Relaxed structures: MgZn7O8

One point defect at a time was put into MgZn7O8: Zn vacancy (site 4 of 7); Zn vacancy (site 6 of 7). The perfect cell has 48 atoms. Its lattice was held, and the atoms relaxed.

MgZn7O8 (P3m1), relaxed in PBE (Quantum ESPRESSO):
{"group": "P3m1", "cell": {"a": 3.284, "c": 21.087}, "sites": [["Mg", "1c", "2/3", "1/3", 0.7485], ["O", "1b", "1/3", "2/3", 0.2201], ["O", "1b", "1/3", "2/3", 0.4709], ["O", "1b", "1/3", "2/3", 0.7211], ["O", "1b", "1/3", "2/3", 0.9694], ["O", "1c", "2/3", "1/3", 0.0948], ["O", "1c", "2/3", "1/3", 0.3455], ["O", "1c", "2/3", "1/3", 0.5961], ["O", "1c", "2/3", "1/3", 0.8433], ["Zn", "1b", "1/3", "2/3", 0.1247], ["Zn", "1b", "1/3", "2/3", 0.3755], ["Zn", "1b", "1/3", "2/3", 0.6261], ["Zn", "1b", "1/3", "2/3", 0.8742], ["Zn", "1c", "2/3", "1/3", 0.2501], ["Zn", "1c", "2/3", "1/3", 0.5009], ["Zn", "1c", "2/3", "1/3", 0.9995]]}

A neutral Zn vacancy (site 4 of 7) in MgZn7O8 (P3m1), 48-atom cell, spin-polarized, relaxed in PBE (Quantum ESPRESSO):
{"group": "P31m", "cell": {"a": 5.688, "c": 21.087}, "sites": [["Mg", "1a", 0, 0, 0.2516], ["Mg", "2b", "1/3", "2/3", 0.2519], ["O", "1a", 0, 0, 0.157], ["O", "1a", 0, 0, 0.4052], ["O", "1a", 0, 0, 0.6431], ["O", "1a", 0, 0, 0.9051], ["O", "2b", "1/3", "2/3", 0.1571], ["O", "2b", "1/3", "2/3", 0.4032], ["O", "2b", "1/3", "2/3", 0.6537], ["O", "2b", "1/3", "2/3", 0.9069], ["O", "3c", 0, 0.6236, 0.7826], ["O", "3c", 0, 0.6627, 0.5283], ["O", "3c", 0, 0.6671, 0.279], ["O", "3c", 0, 0.6675, 0.0313], ["Zn", "1a", 0, 0, 0.0003], ["Zn", "1a", 0, 0, 0.5017], ["Zn", "2b", "1/3", "2/3", 0.0011], ["Zn", "2b", "1/3", "2/3", 0.4986], ["Zn", "2b", "1/3", "2/3", 0.7486], ["Zn", "3c", 0, 0.6668, 0.1262], ["Zn", "3c", 0, 0.667, 0.874], ["Zn", "3c", 0, 0.6684, 0.3741], ["Zn", "3c", 0, 0.6693, 0.6251]]}

A neutral Zn vacancy (site 6 of 7) in MgZn7O8 (P3m1), 48-atom cell, spin-polarized, relaxed in PBE (Quantum ESPRESSO):
{"group": "P31m", "cell": {"a": 5.688, "c": 21.087}, "sites": [["Mg", "1a", 0, 0, 0.2565], ["Mg", "2b", "1/3", "2/3", 0.25], ["O", "1a", 0, 0, 0.159], ["O", "1a", 0, 0, 0.3871], ["O", "1a", 0, 0, 0.6546], ["O", "1a", 0, 0, 0.906], ["O", "2b", "1/3", "2/3", 0.155], ["O", "2b", "1/3", "2/3", 0.4033], ["O", "2b", "1/3", "2/3", 0.6564], ["O", "2b", "1/3", "2/3", 0.9063], ["O", "3c", 0, 0.6241, 0.5319], ["O", "3c", 0, 0.6598, 0.2772], ["O", "3c", 0, 0.6675, 0.7811], ["O", "3c", 0, 0.6676, 0.0311], ["Zn", "1a", 0, 0, 0.0011], ["Zn", "1a", 0, 0, 0.7498], ["Zn", "2b", "1/3", "2/3", 0.0019], ["Zn", "2b", "1/3", "2/3", 0.498], ["Zn", "2b", "1/3", "2/3", 0.7505], ["Zn", "3c", 0, 0.6656, 0.3733], ["Zn", "3c", 0, 0.6665, 0.8761], ["Zn", "3c", 0, 0.6671, 0.6232], ["Zn", "3c", 0, 0.67, 0.1268]]}
